Relaxed structures: TaNbN2

Biaxial strain was applied to TaNbN2 in the (10-10) plane. Positive strain is tensile. The atoms and the rest of the lattice relaxed, so that the only stress is the imposed one.

TaNbN2 (P-6m2), +1.2% biaxial strain in the (10-10) plane, relaxed in PBEsol (GPAW):
{"group": "Amm2", "cell": {"a": 5.597, "b": 2.985, "c": 5.071}, "sites": [["N", "4c", 0.2506, 0, 0], ["Nb", "2a", 0, 0, 0.6656], ["Ta", "2b", 0.5, 0, 0.3344]]}

TaNbN2 (P-6m2), +2.4% biaxial strain in the (10-10) plane, relaxed in PBEsol (GPAW):
{"group": "Amm2", "cell": {"a": 5.663, "b": 3.021, "c": 5.034}, "sites": [["N", "4c", 0.2506, 0, 0], ["Nb", "2a", 0, 0, 0.6649], ["Ta", "2b", 0.5, 0, 0.3351]]}

TaNbN2 (P-6m2), +3.6% biaxial strain in the (10-10) plane, relaxed in PBEsol (GPAW):
{"group": "Amm2", "cell": {"a": 5.73, "b": 3.056, "c": 4.998}, "sites": [["N", "4c", 0.2507, 0, 0], ["Nb", "2a", 0, 0, 0.6648], ["Ta", "2b", 0.5, 0, 0.3353]]}

TaNbN2 (P-6m2), +3.6% biaxial strain in the (10-10) plane, other dimensions held, relaxed in PBEsol (GPAW):
{"group": "Amm2", "cell": {"a": 5.73, "b": 3.056, "c": 5.109}, "sites": [["N", "4c", 0.251, 0, 0.9999], ["Nb", "2a", 0, 0, 0.6659], ["Ta", "2b", 0.5, 0, 0.3342]]}
